Relaxed structures: La5Ga2

Films of La5Ga2 were cut with (001) or (100) faces. Each has the bulk's composition, and bare surfaces. The in-plane lattice was held at the bulk's, and all atoms relaxed.

La5Ga2 (C2/c), relaxed in r2SCAN:
{"group": "C2/c", "cell": {"a": 16.616, "b": 6.006, "c": 8.789, "beta": 96.89}, "sites": [["Ga", "8f", 0.0995, 0.1874, 0.5909], ["La", "4e", 0, 0.196, 0.25], ["La", "8f", 0.0981, 0.321, 0.9351], ["La", "8f", 0.2278, 0.0478, 0.3422]]}

La5Ga2 (C2/c), relaxed in r2SCAN+D3(BJ):
{"group": "C2/c", "cell": {"a": 16.425, "b": 5.886, "c": 8.773, "beta": 96.44}, "sites": [["Ga", "8f", 0.0973, 0.1895, 0.092], ["La", "4e", 0, 0.2197, 0.75], ["La", "8f", 0.1, 0.3137, 0.4365], ["La", "8f", 0.2275, 0.0529, 0.839]]}

The (001) surface of La5Ga2 (C2/c), 8.7 Å film, relaxed in r2SCAN:
14
Lattice="8.8336 0.007 0 -2.047 5.6476 0 0 0 20.5761" pbc="T T F"
La 6.837 2.3 6.716
La 3.065 4.208 7.165
La -1.452 5.28 7.383
Ga 0.602 2.913 8.513
Ga 5.25 3.57 9.043
La 3.166 1.197 9.553
La 7.121 1.032 9.722
La -1.168 4.321 10.854
La 2.786 4.155 11.023
Ga 0.703 1.782 11.533
Ga 5.351 2.44 12.063
La 7.405 0.073 13.194
La 2.888 1.145 13.412
La -0.884 3.053 13.86

The (001) surface of La5Ga2 (C2/c), 8.7 Å film, relaxed in PBEsol:
14
Lattice="8.5198 0.0002 0 -1.9785 5.4586 0 0 0 20.5761" pbc="T T F"
La 6.597 2.168 6.758
La 2.944 4.079 7.136
La -1.402 5.209 7.367
Ga 0.579 2.864 8.573
Ga 5.058 3.379 9.027
La 3.025 1.085 9.545
La 6.878 0.946 9.757
La -1.141 4.221 10.819
La 2.712 4.082 11.032
Ga 0.679 1.788 11.549
Ga 5.158 2.304 12.003
La 5.161 5.417 13.209
La 2.793 1.088 13.441
La -0.86 2.999 13.819

The (001) surface of La5Ga2 (C2/c), 8.7 Å film, relaxed in r2SCAN+D3(BJ):
14
Lattice="8.7239 0.0305 0 -2.0065 5.5358 0 0 0 20.5761" pbc="T T F"
La 6.741 2.275 6.689
La 3.028 4.121 7.091
La -1.42 5.239 7.34
Ga 0.6 2.905 8.487
Ga 5.175 3.53 9.006
La 3.101 1.155 9.533
La 7.042 1.051 9.738
La -1.149 4.216 10.838
La 2.792 4.113 11.043
Ga 0.718 1.738 11.571
Ga 5.294 2.363 12.09
La 7.313 0.028 13.236
La 2.865 1.146 13.486
La -0.848 2.993 13.887

The (100) surface of La5Ga2 (C2/c), 8.0 Å film, relaxed in r2SCAN:
14
Lattice="6.0072 0 0 0 8.7882 0 0 0 20.2132" pbc="T T F"
La 3.513 1.199 6.648
La 2.494 5.593 6.648
La 5.094 4.325 8.335
La 0.913 8.719 8.335
Ga 1.938 3.025 8.51
Ga 4.069 7.42 8.51
La 4.135 1.407 10.107
La 1.872 5.801 10.107
Ga 4.069 4.183 11.703
Ga 1.938 8.577 11.703
La 0.913 2.884 11.878
La 5.094 7.278 11.878
La 3.513 1.615 13.565
La 2.494 6.009 13.565

The (100) surface of La5Ga2 (C2/c), 8.0 Å film, relaxed in PBEsol:
14
Lattice="5.8061 0 0 0 8.7283 0 0 0 20.2132" pbc="T T F"
La 3.448 1.172 6.736
La 2.358 5.536 6.736
La 4.855 4.285 8.416
La 0.951 8.649 8.416
Ga 1.879 2.975 8.583
Ga 3.928 7.339 8.583
La 4.134 1.397 10.107
La 1.672 5.762 10.107
Ga 3.928 4.185 11.63
Ga 1.879 8.549 11.63
La 0.951 2.874 11.797
La 4.855 7.238 11.797
La 3.448 1.623 13.477
La 2.358 5.987 13.477

The (100) surface of La5Ga2 (C2/c), 8.0 Å film, relaxed in r2SCAN+D3(BJ):
14
Lattice="5.8882 0 0 0 8.773 0 0 0 20.2132" pbc="T T F"
La 3.462 1.183 6.634
La 2.426 5.57 6.634
La 4.951 4.304 8.341
La 0.937 8.691 8.341
Ga 1.902 3.007 8.517
Ga 3.987 7.393 8.517
La 4.111 1.405 10.107
La 1.777 5.791 10.107
Ga 3.987 4.189 11.696
Ga 1.902 8.576 11.696
La 0.937 2.891 11.872
La 4.951 7.278 11.872
La 3.462 1.626 13.579
La 2.426 6.013 13.579
